Relaxed structures: C5H6N2O4

Biaxial strain was applied to C5H6N2O4 in the (010) plane. Positive strain is tensile. The atoms and the rest of the lattice relaxed, so that the only stress is the imposed one.

C5H6N2O4 (P-1), relaxed in HSE06+D3 (VASP):
{"group": "P-1", "cell": {"a": 3.664, "b": 9.766, "c": 10.143, "alpha": 115.81, "beta": 95.82, "gamma": 94.18}, "sites": [["C", "2i", 0.0063, 0.2414, 0.3345], ["C", "2i", 0.1013, 0.0056, 0.8211], ["C", "2i", 0.1626, 0.8617, 0.8071], ["C", "2i", 0.2932, 0.6746, 0.2408], ["C", "2i", 0.4409, 0.5298, 0.2388], ["H", "2i", 0.0247, 0.3642, 0.3917], ["H", "2i", 0.1678, 0.4152, 0.0417], ["H", "2i", 0.1799, 0.1192, 0.9103], ["H", "2i", 0.2063, 0.9302, 0.3312], ["H", "2i", 0.3112, 0.8329, 0.8865], ["H", "2i", 0.3153, 0.1986, 0.5026], ["N", "2i", 0.0921, 0.0129, 0.3054], ["N", "2i", 0.1573, 0.1618, 0.3988], ["O", "2i", 0.0797, 0.66, 0.1313], ["O", "2i", 0.3322, 0.4017, 0.1176], ["O", "2i", 0.3548, 0.4651, 0.657], ["O", "2i", 0.4023, 0.7978, 0.3565]]}

C5H6N2O4 (P-1), relaxed in rVV10 (our DFT code):
{"group": "P-1", "cell": {"a": 3.576, "b": 9.799, "c": 10.235, "alpha": 116.51, "beta": 94.75, "gamma": 94.77}, "sites": [["C", "2i", 0.0012, 0.2444, 0.3315], ["C", "2i", 0.1095, 0.0065, 0.8242], ["C", "2i", 0.1665, 0.8617, 0.8105], ["C", "2i", 0.2918, 0.6762, 0.2434], ["C", "2i", 0.44, 0.5299, 0.2401], ["H", "2i", 0.0207, 0.3684, 0.3882], ["H", "2i", 0.1669, 0.415, 0.0417], ["H", "2i", 0.1885, 0.1218, 0.9136], ["H", "2i", 0.1968, 0.9316, 0.331], ["H", "2i", 0.3076, 0.2033, 0.5019], ["H", "2i", 0.312, 0.834, 0.8907], ["N", "2i", 0.0816, 0.0134, 0.3036], ["N", "2i", 0.1491, 0.1657, 0.3976], ["O", "2i", 0.074, 0.6622, 0.1344], ["O", "2i", 0.3309, 0.3993, 0.1167], ["O", "2i", 0.3552, 0.4654, 0.6557], ["O", "2i", 0.4035, 0.8012, 0.3607]]}

C5H6N2O4 (P-1), relaxed in r2SCAN+D3(BJ) (our DFT code):
{"group": "P-1", "cell": {"a": 3.557, "b": 9.766, "c": 10.24, "alpha": 117.05, "beta": 94.68, "gamma": 94.72}, "sites": [["C", "2i", 0.0089, 0.2435, 0.3332], ["C", "2i", 0.1051, 0.0079, 0.8228], ["C", "2i", 0.1599, 0.8628, 0.8086], ["C", "2i", 0.2915, 0.6771, 0.2439], ["C", "2i", 0.4401, 0.5309, 0.2395], ["H", "2i", 0.0315, 0.3679, 0.3906], ["H", "2i", 0.167, 0.4178, 0.0434], ["H", "2i", 0.1856, 0.1236, 0.9121], ["H", "2i", 0.1986, 0.931, 0.3312], ["H", "2i", 0.3049, 0.8355, 0.8883], ["H", "2i", 0.3107, 0.2024, 0.502], ["N", "2i", 0.0851, 0.0127, 0.3043], ["N", "2i", 0.1543, 0.1647, 0.3981], ["O", "2i", 0.0747, 0.6617, 0.1354], ["O", "2i", 0.3295, 0.401, 0.1165], ["O", "2i", 0.3547, 0.4641, 0.6576], ["O", "2i", 0.4029, 0.802, 0.3607]]}

C5H6N2O4 (P-1), relaxed in r2SCAN+D3(BJ)-ATM (our DFT code):
{"group": "P-1", "cell": {"a": 3.573, "b": 9.768, "c": 10.321, "alpha": 117.12, "beta": 94.93, "gamma": 94.82}, "sites": [["C", "2i", 0.0098, 0.2446, 0.3367], ["C", "2i", 0.1013, 0.0065, 0.8207], ["C", "2i", 0.1579, 0.8611, 0.805], ["C", "2i", 0.2918, 0.6765, 0.2432], ["C", "2i", 0.4397, 0.53, 0.2379], ["H", "2i", 0.0313, 0.3689, 0.3948], ["H", "2i", 0.1665, 0.4175, 0.0428], ["H", "2i", 0.1807, 0.122, 0.9105], ["H", "2i", 0.2018, 0.931, 0.3312], ["H", "2i", 0.3032, 0.8331, 0.8835], ["H", "2i", 0.3117, 0.2023, 0.5034], ["N", "2i", 0.0887, 0.0132, 0.3053], ["N", "2i", 0.1561, 0.165, 0.4], ["O", "2i", 0.075, 0.6613, 0.1356], ["O", "2i", 0.3285, 0.4003, 0.1151], ["O", "2i", 0.3553, 0.4655, 0.66], ["O", "2i", 0.404, 0.8013, 0.3597]]}

C5H6N2O4 (P-1), +1% biaxial strain in the (010) plane, relaxed in HSE06+D3 (VASP):
{"group": "P-1", "cell": {"a": 3.687, "b": 9.763, "c": 10.288, "alpha": 116.67, "beta": 95.78, "gamma": 94.1}, "sites": [["C", "2i", 0.0192, 0.2444, 0.3385], ["C", "2i", 0.0982, 0.0047, 0.8176], ["C", "2i", 0.1533, 0.8594, 0.802], ["C", "2i", 0.289, 0.6733, 0.241], ["C", "2i", 0.4355, 0.5269, 0.2354], ["H", "2i", 0.0439, 0.3683, 0.3963], ["H", "2i", 0.1664, 0.4135, 0.039], ["H", "2i", 0.1813, 0.1192, 0.907], ["H", "2i", 0.2047, 0.9302, 0.332], ["H", "2i", 0.3003, 0.8302, 0.8798], ["H", "2i", 0.3233, 0.2005, 0.5036], ["N", "2i", 0.095, 0.0136, 0.3071], ["N", "2i", 0.1658, 0.1638, 0.4008], ["O", "2i", 0.0771, 0.6593, 0.1331], ["O", "2i", 0.3283, 0.3987, 0.1131], ["O", "2i", 0.363, 0.4692, 0.662], ["O", "2i", 0.3971, 0.7971, 0.3575]]}

C5H6N2O4 (P-1), +1% biaxial strain in the (010) plane, relaxed in rVV10 (our DFT code):
{"group": "P-1", "cell": {"a": 3.611, "b": 9.78, "c": 10.339, "alpha": 117.1, "beta": 94.75, "gamma": 94.92}, "sites": [["C", "2i", 0.0094, 0.2464, 0.334], ["C", "2i", 0.1057, 0.0067, 0.8222], ["C", "2i", 0.1598, 0.8608, 0.8074], ["C", "2i", 0.2892, 0.6755, 0.2439], ["C", "2i", 0.4365, 0.5278, 0.2375], ["H", "2i", 0.0322, 0.3715, 0.391], ["H", "2i", 0.1663, 0.4141, 0.0395], ["H", "2i", 0.1872, 0.1229, 0.9118], ["H", "2i", 0.1967, 0.9318, 0.3316], ["H", "2i", 0.3045, 0.8332, 0.8866], ["H", "2i", 0.3126, 0.2053, 0.5024], ["N", "2i", 0.085, 0.0138, 0.3045], ["N", "2i", 0.1551, 0.1674, 0.3988], ["O", "2i", 0.0724, 0.6616, 0.1361], ["O", "2i", 0.3284, 0.397, 0.1129], ["O", "2i", 0.3611, 0.4686, 0.6597], ["O", "2i", 0.4003, 0.8011, 0.3618]]}

C5H6N2O4 (P-1), +1% biaxial strain in the (010) plane, relaxed in r2SCAN+D3(BJ) (our DFT code):
{"group": "P-1", "cell": {"a": 3.592, "b": 9.75, "c": 10.345, "alpha": 117.59, "beta": 94.69, "gamma": 94.71}, "sites": [["C", "2i", 0.0194, 0.2461, 0.3366], ["C", "2i", 0.101, 0.007, 0.8199], ["C", "2i", 0.1518, 0.8607, 0.8045], ["C", "2i", 0.2882, 0.676, 0.244], ["C", "2i", 0.4372, 0.5284, 0.2365], ["H", "2i", 0.0464, 0.3714, 0.3945], ["H", "2i", 0.1669, 0.4166, 0.0413], ["H", "2i", 0.1849, 0.1234, 0.9093], ["H", "2i", 0.1988, 0.931, 0.3319], ["H", "2i", 0.2958, 0.833, 0.8828], ["H", "2i", 0.3178, 0.204, 0.5029], ["N", "2i", 0.0892, 0.0134, 0.3057], ["N", "2i", 0.1622, 0.1664, 0.3998], ["O", "2i", 0.0723, 0.6609, 0.137], ["O", "2i", 0.3281, 0.3985, 0.1125], ["O", "2i", 0.3593, 0.4677, 0.6621], ["O", "2i", 0.3987, 0.8013, 0.3614]]}

C5H6N2O4 (P-1), +1% biaxial strain in the (010) plane, relaxed in r2SCAN+D3(BJ)-ATM (our DFT code):
{"group": "P-1", "cell": {"a": 3.602, "b": 9.757, "c": 10.43, "alpha": 117.66, "beta": 94.92, "gamma": 94.82}, "sites": [["C", "2i", 0.0234, 0.2474, 0.3395], ["C", "2i", 0.0989, 0.0055, 0.8174], ["C", "2i", 0.1487, 0.8589, 0.801], ["C", "2i", 0.2868, 0.6755, 0.2436], ["C", "2i", 0.4356, 0.5279, 0.2353], ["H", "2i", 0.0518, 0.3727, 0.3977], ["H", "2i", 0.1663, 0.4167, 0.0408], ["H", "2i", 0.1838, 0.1217, 0.9068], ["H", "2i", 0.1998, 0.9312, 0.3325], ["H", "2i", 0.2927, 0.8306, 0.8784], ["H", "2i", 0.3211, 0.2043, 0.5041], ["N", "2i", 0.0915, 0.0142, 0.3072], ["N", "2i", 0.1657, 0.1671, 0.4015], ["O", "2i", 0.0709, 0.6607, 0.1373], ["O", "2i", 0.3268, 0.3982, 0.1114], ["O", "2i", 0.3614, 0.4687, 0.6642], ["O", "2i", 0.3973, 0.8006, 0.3607]]}

C5H6N2O4 (P-1), +2% biaxial strain in the (010) plane, relaxed in HSE06+D3 (VASP):
{"group": "P-1", "cell": {"a": 3.724, "b": 9.727, "c": 10.39, "alpha": 116.97, "beta": 95.78, "gamma": 94.41}, "sites": [["C", "2i", 0.0261, 0.2472, 0.3429], ["C", "2i", 0.0955, 0.0033, 0.8142], ["C", "2i", 0.1481, 0.8566, 0.7968], ["C", "2i", 0.287, 0.6722, 0.2408], ["C", "2i", 0.4323, 0.5244, 0.2325], ["H", "2i", 0.054, 0.3721, 0.4015], ["H", "2i", 0.1659, 0.4124, 0.0369], ["H", "2i", 0.1809, 0.1183, 0.9039], ["H", "2i", 0.205, 0.9302, 0.3326], ["H", "2i", 0.2945, 0.8266, 0.8731], ["H", "2i", 0.3283, 0.2017, 0.505], ["N", "2i", 0.0979, 0.0143, 0.3088], ["N", "2i", 0.1713, 0.1655, 0.4032], ["O", "2i", 0.0761, 0.6587, 0.1342], ["O", "2i", 0.3261, 0.3963, 0.1094], ["O", "2i", 0.3685, 0.4728, 0.6664], ["O", "2i", 0.3948, 0.7963, 0.3576]]}

C5H6N2O4 (P-1), +2% biaxial strain in the (010) plane, relaxed in rVV10 (our DFT code):
{"group": "P-1", "cell": {"a": 3.646, "b": 9.747, "c": 10.441, "alpha": 117.48, "beta": 94.75, "gamma": 95.04}, "sites": [["C", "2i", 0.0192, 0.25, 0.3386], ["C", "2i", 0.1013, 0.0046, 0.8188], ["C", "2i", 0.1519, 0.857, 0.8021], ["C", "2i", 0.2867, 0.6742, 0.2436], ["C", "2i", 0.4339, 0.5252, 0.2342], ["H", "2i", 0.0461, 0.376, 0.3965], ["H", "2i", 0.1665, 0.4128, 0.0372], ["H", "2i", 0.1854, 0.1213, 0.9087], ["H", "2i", 0.1976, 0.9319, 0.332], ["H", "2i", 0.2956, 0.8286, 0.8797], ["H", "2i", 0.3193, 0.2069, 0.5039], ["N", "2i", 0.0893, 0.015, 0.3062], ["N", "2i", 0.1627, 0.1695, 0.4012], ["O", "2i", 0.0708, 0.661, 0.1373], ["O", "2i", 0.3273, 0.3944, 0.1088], ["O", "2i", 0.3658, 0.4725, 0.6646], ["O", "2i", 0.3973, 0.8002, 0.3619]]}

C5H6N2O4 (P-1), +2% biaxial strain in the (010) plane, relaxed in r2SCAN+D3(BJ) (our DFT code):
{"group": "P-1", "cell": {"a": 3.627, "b": 9.72, "c": 10.416, "alpha": 62.39, "beta": 80.72, "gamma": 85.13}, "sites": [["C", "2i", 0.0278, 0.0917, 0.6587], ["C", "2i", 0.0978, 0.811, 0.184], ["C", "2i", 0.1455, 0.9416, 0.2011], ["C", "2i", 0.2858, 0.5688, 0.7563], ["C", "2i", 0.4344, 0.7074, 0.7665], ["H", "2i", 0.0585, 0.024, 0.6003], ["H", "2i", 0.1668, 0.6236, 0.9607], ["H", "2i", 0.1842, 0.7836, 0.0945], ["H", "2i", 0.1992, 0.4017, 0.667], ["H", "2i", 0.2887, 0.047, 0.1242], ["H", "2i", 0.3238, 0.2988, 0.4954], ["N", "2i", 0.0925, 0.2933, 0.692], ["N", "2i", 0.1686, 0.2339, 0.5974], ["O", "2i", 0.0711, 0.4776, 0.8619], ["O", "2i", 0.3268, 0.7125, 0.8912], ["O", "2i", 0.3641, 0.1956, 0.3333], ["O", "2i", 0.3954, 0.561, 0.6386]]}

C5H6N2O4 (P-1), +2% biaxial strain in the (010) plane, relaxed in r2SCAN+D3(BJ)-ATM (our DFT code):
{"group": "P-1", "cell": {"a": 3.638, "b": 9.718, "c": 10.479, "alpha": 62.74, "beta": 80.13, "gamma": 84.73}, "sites": [["C", "2i", 0.0268, 0.0944, 0.6555], ["C", "2i", 0.0951, 0.8096, 0.1862], ["C", "2i", 0.145, 0.9392, 0.2045], ["C", "2i", 0.287, 0.5686, 0.757], ["C", "2i", 0.4337, 0.7069, 0.7676], ["H", "2i", 0.0558, 0.0274, 0.5965], ["H", "2i", 0.1656, 0.6234, 0.9608], ["H", "2i", 0.1799, 0.7828, 0.0964], ["H", "2i", 0.2021, 0.4019, 0.6668], ["H", "2i", 0.2886, 0.044, 0.1286], ["H", "2i", 0.3236, 0.3005, 0.4939], ["N", "2i", 0.0951, 0.2942, 0.6908], ["N", "2i", 0.1689, 0.2358, 0.5955], ["O", "2i", 0.0728, 0.4778, 0.862], ["O", "2i", 0.3246, 0.7121, 0.892], ["O", "2i", 0.3651, 0.1964, 0.3313], ["O", "2i", 0.3977, 0.5606, 0.6397]]}

C5H6N2O4 (P-1), +3% biaxial strain in the (010) plane, relaxed in HSE06+D3 (VASP):
{"group": "P-1", "cell": {"a": 3.76, "b": 9.688, "c": 10.492, "alpha": 117.17, "beta": 95.78, "gamma": 94.87}, "sites": [["C", "2i", 0.0309, 0.25, 0.3475], ["C", "2i", 0.0936, 0.002, 0.8104], ["C", "2i", 0.1444, 0.8541, 0.7914], ["C", "2i", 0.2858, 0.6712, 0.2404], ["C", "2i", 0.4294, 0.5222, 0.2297], ["H", "2i", 0.0612, 0.3756, 0.4068], ["H", "2i", 0.1646, 0.4115, 0.0352], ["H", "2i", 0.1805, 0.1175, 0.9002], ["H", "2i", 0.2053, 0.9303, 0.3336], ["H", "2i", 0.2903, 0.8236, 0.8663], ["H", "2i", 0.3317, 0.2033, 0.5068], ["N", "2i", 0.0998, 0.0152, 0.311], ["N", "2i", 0.175, 0.1672, 0.4059], ["O", "2i", 0.0765, 0.6582, 0.1351], ["O", "2i", 0.3232, 0.3941, 0.1061], ["O", "2i", 0.3732, 0.4761, 0.6707], ["O", "2i", 0.3935, 0.7955, 0.3575]]}

C5H6N2O4 (P-1), +3% biaxial strain in the (010) plane, relaxed in rVV10 (our DFT code):
{"group": "P-1", "cell": {"a": 3.682, "b": 9.696, "c": 10.509, "alpha": 62.76, "beta": 80.09, "gamma": 84.46}, "sites": [["C", "2i", 0.024, 0.0901, 0.6561], ["C", "2i", 0.0996, 0.812, 0.1856], ["C", "2i", 0.1485, 0.9426, 0.204], ["C", "2i", 0.2854, 0.5697, 0.757], ["C", "2i", 0.4314, 0.7082, 0.769], ["H", "2i", 0.0534, 0.0217, 0.5976], ["H", "2i", 0.1658, 0.6235, 0.9648], ["H", "2i", 0.1854, 0.7849, 0.0955], ["H", "2i", 0.1977, 0.4009, 0.6667], ["H", "2i", 0.2919, 0.0479, 0.128], ["H", "2i", 0.3228, 0.2971, 0.4938], ["N", "2i", 0.0914, 0.2923, 0.6911], ["N", "2i", 0.1666, 0.2325, 0.5955], ["O", "2i", 0.0709, 0.4774, 0.8619], ["O", "2i", 0.3254, 0.713, 0.8949], ["O", "2i", 0.3699, 0.1933, 0.3306], ["O", "2i", 0.3956, 0.5623, 0.6384]]}

C5H6N2O4 (P-1), +3% biaxial strain in the (010) plane, relaxed in r2SCAN+D3(BJ) (our DFT code):
{"group": "P-1", "cell": {"a": 3.663, "b": 9.679, "c": 10.43, "alpha": 63.15, "beta": 80.34, "gamma": 84.74}, "sites": [["C", "2i", 0.0334, 0.0933, 0.6537], ["C", "2i", 0.095, 0.8088, 0.1883], ["C", "2i", 0.141, 0.9391, 0.2069], ["C", "2i", 0.2846, 0.5692, 0.7568], ["C", "2i", 0.4321, 0.7066, 0.7695], ["H", "2i", 0.0665, 0.0254, 0.5947], ["H", "2i", 0.1664, 0.6227, 0.9625], ["H", "2i", 0.1829, 0.781, 0.0986], ["H", "2i", 0.2002, 0.4025, 0.6657], ["H", "2i", 0.2838, 0.0437, 0.1316], ["H", "2i", 0.3279, 0.299, 0.4933], ["N", "2i", 0.0953, 0.2944, 0.6894], ["N", "2i", 0.1732, 0.2348, 0.5944], ["O", "2i", 0.0714, 0.4787, 0.8611], ["O", "2i", 0.3252, 0.7111, 0.8947], ["O", "2i", 0.3682, 0.1968, 0.3287], ["O", "2i", 0.3936, 0.5616, 0.6388]]}

C5H6N2O4 (P-1), +3% biaxial strain in the (010) plane, relaxed in r2SCAN+D3(BJ)-ATM (our DFT code):
{"group": "P-1", "cell": {"a": 3.674, "b": 9.682, "c": 10.483, "alpha": 114.36, "beta": 99.89, "gamma": 95.7}, "sites": [["C", "2i", 0.0427, 0.4308, 0.7574], ["C", "2i", 0.2013, 0.2938, 0.7704], ["C", "2i", 0.2817, 0.1928, 0.1902], ["C", "2i", 0.3145, 0.0959, 0.349], ["C", "2i", 0.3488, 0.0634, 0.2099], ["H", "2i", 0.1273, 0.3775, 0.9624], ["H", "2i", 0.1312, 0.4029, 0.3345], ["H", "2i", 0.1787, 0.3007, 0.5079], ["H", "2i", 0.2786, 0.2201, 0.1004], ["H", "2i", 0.342, 0.0286, 0.4085], ["H", "2i", 0.4171, 0.9594, 0.1354], ["N", "2i", 0.213, 0.2955, 0.3116], ["N", "2i", 0.2323, 0.2366, 0.4072], ["O", "2i", 0.0349, 0.4386, 0.6398], ["O", "2i", 0.066, 0.479, 0.1388], ["O", "2i", 0.2178, 0.2893, 0.8952], ["O", "2i", 0.303, 0.1975, 0.6729]]}

C5H6N2O4 (P-1), +3% biaxial strain in the (010) plane, other dimensions held, relaxed in HSE06+D3 (VASP):
{"group": "P-1", "cell": {"a": 3.76, "b": 9.847, "c": 10.492, "alpha": 116.87, "beta": 95.78, "gamma": 93.96}, "sites": [["C", "2i", 0.038, 0.2464, 0.3469], ["C", "2i", 0.0828, 0.0001, 0.8087], ["C", "2i", 0.1346, 0.8549, 0.7911], ["C", "2i", 0.2847, 0.672, 0.2396], ["C", "2i", 0.428, 0.5257, 0.2324], ["H", "2i", 0.0664, 0.3696, 0.4052], ["H", "2i", 0.1648, 0.4153, 0.0394], ["H", "2i", 0.1673, 0.1132, 0.8973], ["H", "2i", 0.2132, 0.931, 0.3346], ["H", "2i", 0.2797, 0.8244, 0.8661], ["H", "2i", 0.3365, 0.2002, 0.5069], ["N", "2i", 0.1088, 0.0159, 0.3125], ["N", "2i", 0.1817, 0.1648, 0.4061], ["O", "2i", 0.0776, 0.6588, 0.1339], ["O", "2i", 0.3225, 0.3991, 0.1111], ["O", "2i", 0.375, 0.4722, 0.6677], ["O", "2i", 0.3911, 0.7945, 0.3548]]}

C5H6N2O4 (P-1), +3% biaxial strain in the (010) plane, other dimensions held, relaxed in rVV10 (our DFT code):
{"group": "P-1", "cell": {"a": 3.682, "b": 9.864, "c": 10.544, "alpha": 117.2, "beta": 94.75, "gamma": 94.85}, "sites": [["C", "2i", 0.0316, 0.2493, 0.3426], ["C", "2i", 0.0874, 0.0011, 0.8131], ["C", "2i", 0.1377, 0.8552, 0.7964], ["C", "2i", 0.285, 0.6741, 0.2422], ["C", "2i", 0.4301, 0.5267, 0.234], ["H", "2i", 0.0589, 0.3735, 0.3999], ["H", "2i", 0.1653, 0.4161, 0.0397], ["H", "2i", 0.1705, 0.1159, 0.9018], ["H", "2i", 0.2069, 0.9331, 0.3343], ["H", "2i", 0.2799, 0.8262, 0.8728], ["H", "2i", 0.3279, 0.2054, 0.5059], ["N", "2i", 0.1013, 0.0169, 0.3101], ["N", "2i", 0.1739, 0.169, 0.4042], ["O", "2i", 0.0732, 0.6613, 0.1367], ["O", "2i", 0.324, 0.3977, 0.1105], ["O", "2i", 0.3717, 0.4715, 0.666], ["O", "2i", 0.3941, 0.7982, 0.3589]]}

C5H6N2O4 (P-1), +3% biaxial strain in the (010) plane, other dimensions held, relaxed in r2SCAN+D3(BJ) (our DFT code):
{"group": "P-1", "cell": {"a": 3.663, "b": 9.832, "c": 10.549, "alpha": 117.74, "beta": 94.69, "gamma": 94.79}, "sites": [["C", "2i", 0.0387, 0.2484, 0.3452], ["C", "2i", 0.0852, 0.0023, 0.8109], ["C", "2i", 0.1328, 0.8561, 0.7935], ["C", "2i", 0.2841, 0.6749, 0.2425], ["C", "2i", 0.4304, 0.5277, 0.2334], ["H", "2i", 0.0694, 0.3729, 0.4035], ["H", "2i", 0.1654, 0.4186, 0.0416], ["H", "2i", 0.1705, 0.1174, 0.8996], ["H", "2i", 0.2077, 0.932, 0.3347], ["H", "2i", 0.2746, 0.8271, 0.8691], ["H", "2i", 0.3314, 0.2041, 0.5065], ["N", "2i", 0.1033, 0.016, 0.3113], ["N", "2i", 0.1784, 0.1677, 0.4053], ["O", "2i", 0.073, 0.6606, 0.1377], ["O", "2i", 0.3231, 0.3993, 0.1104], ["O", "2i", 0.3704, 0.4699, 0.6679], ["O", "2i", 0.3928, 0.7989, 0.3587]]}

C5H6N2O4 (P-1), +3% biaxial strain in the (010) plane, other dimensions held, relaxed in r2SCAN+D3(BJ)-ATM (our DFT code):
{"group": "P-1", "cell": {"a": 3.674, "b": 9.855, "c": 10.574, "alpha": 62.64, "beta": 80.68, "gamma": 85.35}, "sites": [["C", "2i", 0.0428, 0.0986, 0.6522], ["C", "2i", 0.0858, 0.8068, 0.1918], ["C", "2i", 0.1311, 0.9351, 0.2099], ["C", "2i", 0.2812, 0.5682, 0.7576], ["C", "2i", 0.4275, 0.7056, 0.7676], ["H", "2i", 0.0761, 0.0325, 0.5937], ["H", "2i", 0.1645, 0.6227, 0.9589], ["H", "2i", 0.1733, 0.7803, 0.1033], ["H", "2i", 0.2066, 0.4035, 0.6645], ["H", "2i", 0.273, 0.0392, 0.1352], ["H", "2i", 0.3353, 0.3033, 0.4926], ["N", "2i", 0.1037, 0.2965, 0.6871], ["N", "2i", 0.1816, 0.2389, 0.5931], ["O", "2i", 0.07, 0.4782, 0.8617], ["O", "2i", 0.321, 0.7106, 0.8906], ["O", "2i", 0.3741, 0.1984, 0.3305], ["O", "2i", 0.3898, 0.5604, 0.6415]]}
